Relaxed structures: TiNbCo4

One point defect at a time was put into TiNbCo4: Co-on-Ti antisite; Co vacancy; Ti-on-Nb antisite. The perfect cell has 24 atoms. Its lattice was held, and the atoms relaxed.

A neutral Co-on-Ti antisite in TiNbCo4 (F-43m), 24-atom cell, relaxed in LDA (GPAW):
{"group": "P-43m", "cell": {"a": 6.543}, "sites": [["Co", "1b", 0.5, 0.5, 0.5], ["Co", "4e", 0.1239, 0.1239, 0.1239], ["Co", "12i", 0.1263, 0.3734, 0.3734], ["Nb", "4e", 0.2651, 0.2651, 0.7349], ["Ti", "3d", 0, 0, 0.5]]}

A neutral Co vacancy in TiNbCo4 (F-43m), 24-atom cell, relaxed in LDA (GPAW):
{"group": "R3m", "cell": {"a": 9.253, "c": 11.333}, "sites": [["Co", "9b", 0.0151, 0.5075, 0.6254], ["Co", "9b", 0.0826, 0.1652, 0.7803], ["Co", "9b", 0.164, 0.082, 0.4567], ["Co", "18c", 0.0826, 0.4157, 0.7974], ["Nb", "3a", 0, 0, 0.9941], ["Nb", "9b", 0.0052, 0.5026, 0.0027], ["Ti", "3a", 0, 0, 0.244], ["Ti", "9b", 0.0054, 0.5027, 0.2525]]}

A neutral Ti-on-Nb antisite in TiNbCo4 (F-43m), 24-atom cell, relaxed in LDA (GPAW):
{"group": "P-43m", "cell": {"a": 6.543}, "sites": [["Co", "4e", 0.3757, 0.3757, 0.3757], ["Co", "12i", 0.1243, 0.1243, 0.3749], ["Nb", "3c", 0, 0.5, 0.5], ["Ti", "1a", 0, 0, 0], ["Ti", "4e", 0.2473, 0.2473, 0.7527]]}
